Relaxed structures: Sb2O5

In Sb2O5, a fraction x of the Sb atoms was replaced by Nb. Every composition used one cell of 14 atoms with 4 of these sites, and the atoms and the lattice relaxed.

Sb2O5 (Cmcm), relaxed in PBEsol (Quantum ESPRESSO):
{"group": "Cmcm", "cell": {"a": 3.975, "b": 10.15, "c": 9.701}, "sites": [["O", "4c", 0, 0.2905, 0.25], ["O", "8f", 0, 0.184, 0.5363], ["O", "8f", 0, 0.4499, 0.6208], ["Sb", "8f", 0, 0.3652, 0.0645]]}

Nb2O5 (Cmcm), relaxed in PBEsol (Quantum ESPRESSO):
{"group": "Cmcm", "cell": {"a": 3.794, "b": 9.956, "c": 10.356}, "sites": [["Nb", "8f", 0, 0.3681, 0.0752], ["O", "4c", 0, 0.3065, 0.25], ["O", "8f", 0, 0.1787, 0.5442], ["O", "8f", 0, 0.4543, 0.6116]]}
